ZrNbZn6 (P4/mmm)

ZrNbZn6 was built from HfNbZn6 (P4/mmm) by replacing Hf by Zr.

Our DFT code relaxed the cell in r2SCAN, with our DFT code's soft PAW datasets, plane waves to 500 eV, Gaussian smearing of 0.1 eV. A copy was also relaxed with the hybrid HSE06 (our DFT code) and PBEsol (our DFT code).

Computing times, on virtual CPUs of a shared AMD EPYC server
Method | k-points | One run
r2SCAN (our DFT code) | 10×10×5 | 45 s on 1 CPU
PBEsol (our DFT code) | 10×10×5 | 30 s on 1 CPU
TPSS (VASP) | 10×10×5 | not given
HSE06 (our DFT code) | 8×8×4 | 57 s on 4 CPUs
PBEsol+DMFT (w2dynamics) | 10×10×6 | not given
One run is the wall time to compute the 8-atom cell from scratch, at fixed geometry with those k-points, plus any analysis of its bands, orbitals and charges, which differs between methods. DMFT's k-points and times are for primitive cells, which can have fewer atoms, and one run covers its bands and all the iterations of its loop.

The resistivity is only the part that phonons cause in a perfect, ordered crystal, by the Boltzmann equation with harmonic phonons and no thermal expansion. In tests, half of 74 compounds measured 1.1 to 2 times r2SCAN's value, or 1.2 to 2.1 times PBEsol's, in part from their defects. A quarter measured more, carbides often several times as much, and a few about a third less than was computed. The mean over directions is the inverse of the mean conductivity, and is near a polycrystal's value. HSE06 tends to make a metal's bands too wide and its moments too large, so a GGA is often nearer to measurement. The density of states is a broadened average over interpolated bands, and can be 20% or more from the value at the Fermi level itself.

The crystal is tetragonal (P4/mmm). Its primitive cell in POSCAR format:
ZrNbZn6
1.0
3.9677 0 0
0 3.9677 0
0 0 7.9326
Zn Nb Zr
6 1 1
Direct
0.5 0.5 0
0.5 0.5 0.5
0 0.5 0.2583
0 0.5 0.7417
0.5 0 0.2583
0.5 0 0.7417
0 0 0.5
0 0 0

Formation energy (eV/atom): r2SCAN gives −0.235, HSE06 gives −0.214, PBEsol gives −0.216
Volume per atom (Å³): r2SCAN gives 15.61, HSE06 gives 15.96, PBEsol gives 15.29
Resistivity from phonons at 300 K (mean over directions), in μΩ cm: r2SCAN gives 28.4, PBEsol gives 26.9
Bulk modulus (GPa): PBEsol gives 123
Density of states at E_F (states/eV per atom): r2SCAN gives 0.48, HSE06 gives 0.41, PBEsol gives 0.51

It has no band gap in r2SCAN, and the states at the Fermi level are mainly Zr d and Nb d. It has none in HSE06 either. Dynamical mean-field theory (PBEsol+DMFT in w2dynamics; U = 3 eV and J = 0.48 eV on Nb d) describes the paramagnet at 600 K. Such results depend on U and J. The paramagnet is a Fermi liquid. It has a mass enhancement of 1.1 and no large unscreened d moment.

At 0 K, r2SCAN finds no imaginary vibration in a supercell of 144 atoms.